Monoclinic Fe2CoNi from first principles

The starting structure is that of NiFe (Cmmm), with half of the Ni replaced by Co in one ordered arrangement.

Structure relaxed by PBE in the program GPAW. Relaxed separately: the machine-learned potential PET-OMat-S.

Computing times, on virtual CPUs of a shared server
Method | k-points | One run
PBE (GPAW) | 16×10×9 | 8.6 min on 8 CPUs
PET-OMat-S | n/a | under 1 s on 1 CPU
One run is the wall time to compute the 4-atom cell from scratch, at fixed geometry with those k-points, plus any analysis of its bands, orbitals and charges, which differs between methods.

The density of states is a broadened average over interpolated bands, and can be 20% or more from the value at the Fermi level itself. The Fermi velocity is from interpolated bands, which at times puts it 10 to 20% too low. The spins were started parallel, and another order may lie lower. The k-mesh alone can make changes of about 3% in the density of states, so its trend here is hardly resolved.

Monoclinic, P2/m (No. 10), with a = 2.457 Å, b = 3.999 Å, c = 4.750 Å, β = 99.8°
Fe 2m (0.237, 0, 0.252)
Co 1f (0, 1/2, 1/2)
Ni 1e (1/2, 1/2, 0)

Property | Method and value
Formation energy (eV/atom) | PBE gives 0.010, PET-OMat-S gives 0.009
Spin moment per atom (μB) | PBE gives 1.92
Volume per atom (Å³) | PBE gives 11.49, PET-OMat-S gives 11.34
Bulk modulus (GPa) | PET-OMat-S gives 181
Density of states at E_F (states/eV per atom) | PBE gives 0.94
Mean Fermi velocity (10⁵ m/s) | PBE gives 2.8

It has no band gap in PBE, and the states at the Fermi level are mainly Fe d, Ni d and Co d.

At 0 K, PET-OMat-S finds it unstable, with imaginary vibration in a supercell of 64 atoms (down to 40i cm⁻¹).